Relaxed structures: Ba3Lu4O9

A uniaxial stress strained Ba3Lu4O9 along [1-100]. Positive strain is tensile. The atoms and the rest of the lattice relaxed, so that the only stress is the imposed one.

Ba3Lu4O9 (R3), -0.75% uniaxial strain along [1-100], relaxed in r2SCAN:
16
Lattice="5.1565 -3.0075 0.0023 -0.0002 6.0147 -0.0017 -3.4353 -0.0022 8.3029" pbc="T T T"
Ba 0.003 6.008 0.012
Lu 1.718 3.007 0.866
Ba 3.439 0.007 2.096
O 0.65 1.618 2.144
O 3.444 2.755 2.145
O 1.067 4.633 2.147
Lu 0.003 0.001 3.44
Ba 1.717 3.013 4.275
O 1.64 -0.373 4.949
O -0.507 1.612 4.945
O -1.137 4.761 4.944
Lu -1.715 3.007 6.068
Lu -0.001 -0.003 6.548
O 1.79 0.385 7.695
O -1.218 1.378 7.694
O -0.562 4.26 7.696

Ba3Lu4O9 (R3), -0.75% uniaxial strain along [1-100], relaxed in PBEsol:
16
Lattice="5.1227 -2.9889 0.0022 -0.0001 5.9777 -0.0021 -3.4133 -0.0029 8.2565" pbc="T T T"
Ba 0.003 5.971 0.007
Lu 1.707 2.988 0.864
Ba 3.416 0.007 2.025
O 0.607 1.625 2.13
O 3.426 2.695 2.131
O 1.094 4.628 2.132
Lu 0.003 0.001 3.423
Ba 1.705 2.995 4.245
O 1.623 -0.405 4.935
O -0.471 1.613 4.931
O -1.155 4.753 4.93
Lu -1.704 2.989 6.033
Lu -0.002 -0.003 6.513
O 1.777 0.399 7.661
O -1.224 1.36 7.66
O -0.544 4.226 7.662

Ba3Lu4O9 (R3), +0.75% uniaxial strain along [1-100], relaxed in r2SCAN:
16
Lattice="5.2343 -2.9907 -0.0023 0.0001 5.9816 0.0012 -3.4923 0.0017 8.2804" pbc="T T T"
Ba -0.003 0.006 0.007
Lu 1.745 2.991 0.866
Ba 3.489 -0.007 2.088
O 0.653 1.618 2.14
O 3.493 2.753 2.139
O 1.085 4.617 2.138
Lu -0.002 -0.001 3.427
Ba 1.747 2.985 4.269
O 1.662 -0.36 4.93
O -0.51 1.614 4.934
O -1.15 4.742 4.934
Lu -1.749 2.991 6.049
Lu 0 0.002 6.533
O 1.815 0.38 7.674
O -1.249 1.36 7.674
O -0.578 4.231 7.673

Ba3Lu4O9 (R3), +0.75% uniaxial strain along [1-100], relaxed in PBEsol:
16
Lattice="5.2001 -2.971 -0.0027 0 5.9419 0.0019 -3.4694 0.0026 8.2384" pbc="T T T"
Ba -0.003 0.006 0.009
Lu 1.734 2.972 0.863
Ba 3.466 -0.007 2.021
O 0.61 1.626 2.128
O 3.473 2.693 2.126
O 1.112 4.612 2.125
Lu -0.003 -0.001 3.413
Ba 1.735 2.965 4.237
O 1.645 -0.391 4.919
O -0.475 1.615 4.922
O -1.169 4.733 4.923
Lu -1.737 2.971 6.017
Lu 0.001 0.003 6.501
O 1.802 0.395 7.644
O -1.254 1.343 7.644
O -0.559 4.196 7.643

Ba3Lu4O9 (R3), +1.5% uniaxial strain along [1-100], relaxed in r2SCAN:
16
Lattice="5.2734 -2.9825 -0.0055 -0.0001 5.9647 0.0033 -3.5216 0.0047 8.2718" pbc="T T T"
Ba 5.267 -2.97 0.001
Lu 1.759 2.984 0.866
Ba 3.514 -0.013 2.083
O 0.656 1.618 2.139
O 3.517 2.752 2.136
O 1.093 4.609 2.135
Lu -0.005 -0.003 3.422
Ba 1.761 2.971 4.265
O 1.672 -0.354 4.923
O -0.513 1.615 4.93
O -1.158 4.732 4.931
Lu -1.766 2.982 6.041
Lu 0 0.005 6.527
O 1.826 0.379 7.665
O -1.265 1.353 7.666
O -0.587 4.218 7.664

Ba3Lu4O9 (R3), +1.5% uniaxial strain along [1-100], relaxed in PBEsol:
16
Lattice="5.2387 -2.9618 -0.0057 0.0001 5.9239 0.0032 -3.4989 0.0044 8.2304" pbc="T T T"
Ba 5.232 -2.95 0.003
Lu 1.747 2.963 0.862
Ba 3.491 -0.013 2.016
O 0.611 1.625 2.126
O 3.498 2.691 2.123
O 1.121 4.603 2.122
Lu -0.006 -0.003 3.409
Ba 1.75 2.952 4.232
O 1.654 -0.386 4.912
O -0.478 1.616 4.918
O -1.177 4.722 4.919
Lu -1.754 2.961 6.009
Lu 0 0.005 6.496
O 1.813 0.392 7.636
O -1.27 1.334 7.636
O -0.569 4.181 7.635

Ba3Lu4O9 (R3), +1.5% uniaxial strain along [1-100], other dimensions held, relaxed in r2SCAN:
16
Lattice="5.2733 -2.9996 0 0 5.9991 0 -3.5155 0 8.289" pbc="T T T"
Ba -0.004 0.009 0.011
Lu 1.759 3 0.866
Ba 3.515 -0.011 2.083
O 0.661 1.622 2.144
O 3.519 2.767 2.143
O 1.091 4.631 2.139
Lu -0.002 -0.003 3.432
Ba 1.761 2.99 4.27
O 1.675 -0.359 4.938
O -0.51 1.617 4.943
O -1.154 4.756 4.941
Lu -1.76 2.998 6.05
Lu 0.004 0.001 6.543
O 1.831 0.377 7.685
O -1.257 1.361 7.682
O -0.581 4.24 7.68

Ba3Lu4O9 (R3), +1.5% uniaxial strain along [1-100], other dimensions held, relaxed in PBEsol:
16
Lattice="5.2388 -2.9799 0 0 5.9598 0 -3.4925 0 8.2475" pbc="T T T"
Ba -0.004 0.008 0.014
Lu 1.747 2.98 0.863
Ba 3.492 -0.011 2.012
O 0.615 1.631 2.131
O 3.499 2.706 2.13
O 1.12 4.626 2.126
Lu -0.003 -0.003 3.418
Ba 1.75 2.971 4.237
O 1.657 -0.391 4.928
O -0.474 1.618 4.932
O -1.173 4.748 4.931
Lu -1.749 2.978 6.019
Lu 0.005 0.001 6.512
O 1.818 0.391 7.657
O -1.263 1.343 7.653
O -0.562 4.204 7.651
